Computed properties of K2Tl3InCl6 (C2)

This crystal was derived from KTl2Br3 (Immm) by replacing 25% of the Tl by In in an ordered pattern, then replacing Br by Cl.

How was it computed?
Structure relaxed by r2SCAN in a DFT program. Relaxed separately: the hybrid HSE06 and PBEsol.

Computing times, on virtual CPUs of a shared AMD EPYC server
Method | k-points | One run
r2SCAN | 4×4×4 | 1.9 min on 1 CPU
PBEsol | 4×4×4 | 52 s on 1 CPU
r2SCAN+SOC | 4×4×4 | 1.9 min on 2 CPUs
DD-RSH-CAM+SOC | 2×2×2 | 5.3 min on 2 CPUs
HSE06 | 2×2×2 | 55 s on 1 CPU
One run is the wall time to compute the 12-atom cell from scratch, at fixed geometry with those k-points, plus any analysis of its bands, orbitals and charges, which differs between methods. One run of DD-RSH-CAM+SOC leaves out the run for its permittivity. Semilocal runs correct the energies, forces and stresses of HSE06 for a coarse k-mesh, and a single run's time leaves them out.

Spin-orbit coupling is left out of the properties listed below, though the crystal holds Tl. The HSE06 k-mesh is coarse, which can put its gap about 0.05 eV off.

Where are the atoms?
The crystal is monoclinic, C2 (No. 5), with a = 7.792 Å, b = 13.625 Å, c = 7.793 Å, β = 109.6°. Its sites are K 2a (0, 0.9995, 0), 2b (0, 0.5008, 1/2); Cl 4c (0.253, 0.4988, 0.253), 4c (0.248, 0.1596, 0.248), 4c (0.248, 0.8403, 0.251); In 2b (0, 0.8351, 1/2); Tl 2a (0, 0.3312, 0), 2a (0, 0.6673, 0), 2b (0, 0.1688, 1/2). K has 6 Cl at 3.12 to 3.19 Å; Tl has 6 Cl at 3.18 to 3.25 Å; In has 6 Cl at 3.15 to 3.29 Å.

What is known of its stability?
At 0 K, r2SCAN finds it unstable, with imaginary vibration at the zone centre (down to 31i cm⁻¹).

What does the calculation predict?
Property | r2SCAN | HSE06 | PBEsol
Band gap (eV) | 3.02 | 3.61 | 2.55
Formation energy (eV/atom) | −1.483 | −1.371 | −1.281
Volume per atom (Å³) | 32.48 | 33.58 | 31.18
Bulk modulus (GPa) | n/a | n/a | 22
Mean electronic permittivity | 3.53 | n/a | 3.94
Shear modulus (GPa) | n/a | n/a | 8

In r2SCAN the gap is nearly direct; the valence edge is mainly Cl p and In s; the conduction edge is mainly Tl p and In p.